Relaxed structures: Na4FeO3

In Na4FeO3, the spins of the Fe atoms were started parallel, alternating in sign from one plane of Fe to the next, or absent. The atoms, the lattice and the sizes of the moments relaxed in each state.

Na4FeO3 (Cc), spins ferromagnetic, relaxed in r2SCAN (VASP):
{"group": "Cc", "cell": {"a": 10.835, "b": 5.756, "c": 8.184, "beta": 113.89}, "sites": [["Fe", "4a", 0.48, 0.1492, 0.2457], ["Na", "4a", 0.1114, 0.1652, 0.4498], ["Na", "4a", 0.2067, 0.3404, 0.1301], ["Na", "4a", 0.3078, 0.2095, 0.8487], ["Na", "4a", 0.3838, 0.3422, 0.5318], ["O", "4a", 0.1493, 0.4897, 0.8435], ["O", "4a", 0.3158, 0.0003, 0.6085], ["O", "4a", 0.4358, 0.4477, 0.2934]]}

Na4FeO3 (Cc), spins ferromagnetic, relaxed in PBEsol (GPAW):
{"group": "Cc", "cell": {"a": 10.884, "b": 5.764, "c": 8.265, "beta": 114.22}, "sites": [["Fe", "4a", 0.4805, 0.1489, 0.2454], ["Na", "4a", 0.1099, 0.1664, 0.4493], ["Na", "4a", 0.2057, 0.3402, 0.1294], ["Na", "4a", 0.3075, 0.2052, 0.8501], ["Na", "4a", 0.3866, 0.3413, 0.5328], ["O", "4a", 0.149, 0.4889, 0.8421], ["O", "4a", 0.3164, 0.0005, 0.6099], ["O", "4a", 0.435, 0.4453, 0.2925]]}

Na4FeO3 (started in Cc), spins alternating (001) planes, relaxed in r2SCAN (VASP):
16
Lattice="2.6976 -5.0893 0.0008 -6.134 0.007 -0.0354 2.9724 1.5774 -7.4682" pbc="T T T"
Na 4.035 -3.36 -7.243
O 2.242 -2.078 -6.668
Na 0.208 -0.929 -6.513
Fe 3.001 -0.702 -5.63
O 1.631 0.518 -5.285
Na 2.002 -3.556 -4.876
O -1.43 -0.694 -4.92
Na -1.17 -2.813 -4.147
Na 0.692 -0.648 -3.512
O 0.75 -2.855 -2.935
Na -2.14 -0.096 -2.777
Fe 2.314 -3.001 -1.897
O -0.145 0.269 -1.551
O -2.864 -1.585 -1.186
Na -0.602 -2.217 -1.138
Na -4.472 -0.174 -0.416

Na4FeO3 (started in Cc), spins alternating (001) planes, relaxed in PBEsol (GPAW):
16
Lattice="2.7036 -5.0991 -0.0005 -6.1552 0.003 -0.0154 3.0084 1.5942 -7.5291" pbc="T T T"
Na 4.097 -3.323 -7.287
O 2.271 -2.068 -6.706
Na 0.225 -0.925 -6.563
Fe 3.033 -0.685 -5.679
O 1.654 0.519 -5.334
O -1.421 -0.688 -4.961
Na 2.009 -3.542 -4.9
Na -1.19 -2.812 -4.157
Na 0.743 -0.644 -3.525
O 0.759 -2.859 -2.941
Na -2.146 -0.094 -2.798
Fe 2.332 -3.004 -1.915
O -0.147 0.278 -1.57
O -2.87 -1.592 -1.198
Na -0.602 -2.242 -1.134
Na -4.495 -0.2 -0.397

Na4FeO3 (Cc), no spin, relaxed in r2SCAN (VASP):
{"group": "Cc", "cell": {"a": 10.627, "b": 5.745, "c": 8.501, "beta": 118.07}, "sites": [["Fe", "4a", 0.4844, 0.146, 0.2247], ["Na", "4a", 0.102, 0.1815, 0.4513], ["Na", "4a", 0.1964, 0.3283, 0.1218], ["Na", "4a", 0.2981, 0.1718, 0.849], ["Na", "4a", 0.3865, 0.368, 0.537], ["O", "4a", 0.1529, 0.4921, 0.8453], ["O", "4a", 0.3228, 0.0178, 0.6131], ["O", "4a", 0.4477, 0.4018, 0.3093]]}

Na4FeO3 (Cc), no spin, relaxed in PBEsol (GPAW):
{"group": "Cc", "cell": {"a": 10.724, "b": 5.672, "c": 8.484, "beta": 116.85}, "sites": [["Fe", "4a", 0.4837, 0.1525, 0.2353], ["Na", "4a", 0.1051, 0.1753, 0.4559], ["Na", "4a", 0.1973, 0.3367, 0.1233], ["Na", "4a", 0.3076, 0.1837, 0.8527], ["Na", "4a", 0.3895, 0.352, 0.5349], ["O", "4a", 0.1491, 0.4884, 0.8404], ["O", "4a", 0.3224, 0.0022, 0.6139], ["O", "4a", 0.4358, 0.4241, 0.295]]}
